Cubic Sr2RuAlSe6 from first principles

This crystal was modelled from Sr2RuAlO6 (Fm-3m) by replacing O by Se.

VASP relaxed the cell in r2SCAN, with PBE PAW potentials (Al, Se, Sr_sv, Ru_pv), a 520 eV cutoff, Gaussian smearing of 0.1 eV. A copy was also relaxed with PBEsol (VASP).

Computing times, on virtual CPUs of a shared Intel Xeon server
Method | k-points | One run
r2SCAN (VASP) | 6×6×6 | not given
PBEsol (VASP) | 6×6×6 | not given
OFR2 (VASP) | 6×6×6 | not given
MS2 (GPAW) | 6×6×6 | 6.6 min on 8 CPUs
HSE12s (VASP) | 3×3×3 | not given
PBEsol+DMFT (w2dynamics) | 6×6×6 | not given
One run is the wall time to compute the 10-atom cell from scratch, at fixed geometry with those k-points, plus any analysis of its bands, orbitals and charges, which differs between methods. DMFT's k-points and times are for primitive cells, which can have fewer atoms, and one run covers its bands and all the iterations of its loop.

A machine-learned potential finds that this structure, once disturbed, distorts and gains at least 163 meV per atom. r2SCAN tends to overstate a metal's moments. Optical values are for the mean permittivity over polarisations, from direct transitions, broadened by 0.1 eV or more, and lack excitons, local fields and phonons. They have a k-mesh of their own (8×8×8), which can leave them a few per cent off. Free electrons have Gaussian fillings of 0.2 eV here, and an assumed damping of 0.1 eV. In tests on known metals, the reflectance of orange or red light was typically 5 points off, but up to 30 in coloured ones such as copper and gold. Where d or f shells are partly filled, semilocal DFT can put their empty levels several eV too low, or make an insulator a metal, and the spectrum is then far off. Bulk Sr2RuAlSe6 was computed with parallel spins. At its relaxed geometry under PBEsol, one antiparallel start ends within 15 meV per magnetic atom, so the true order is left open. That test may not hold for r2SCAN, which finds much larger moments.

Formation energy (eV/atom): r2SCAN gives −0.908, PBEsol gives −0.752
Spin moment per atom (μB): r2SCAN gives 0.27, PBEsol gives 0.17
Volume per atom (Å³): r2SCAN gives 24.66, PBEsol gives 23.89
Reflectance at 589 nm (%): r2SCAN gives 40.9, PBEsol gives 41.8

It has no band gap in r2SCAN, and the states at the Fermi level are mainly Se p and Ru d. All-electron LDA in the program FLEUR disagrees on the spin moment per atom, giving 0.00 μB. The hybrid HSE06 in the program VASP has no result, as it failed a test of convergence. Dynamical mean-field theory (PBEsol+DMFT in w2dynamics; U = 4.8 eV and J = 0.62 eV on Ru d; a static U of 3 eV on Se p) describes the paramagnet at 600 K. Such results depend on U and J, and some true Mott insulators stay metals. The paramagnet is a Fermi liquid. It has a mass enhancement of 1.2 and no large unscreened d moment.

At 0 K, the machine-learned potential MACE-MPA-0 finds it unstable, with imaginary vibration at the zone centre (down to 94i cm⁻¹).

The crystal is cubic (Fm-3m). Its primitive cell in POSCAR format:
Sr2RuAlSe6
1.0
-3.5195 -3.5195 4.9773
-3.5195 3.5195 4.9773
-7.039 0 0
Se Al Sr Ru
6 1 2 1
Direct
0.7502 0.2498 0.2498
0.2498 0.7502 0.7502
0.2498 0.7502 0.2498
0.7502 0.2498 0.7502
0.2498 0.2498 0.7502
0.7502 0.7502 0.2498
0 0 0
0.25 0.25 0.25
0.75 0.75 0.75
0.5 0.5 0.5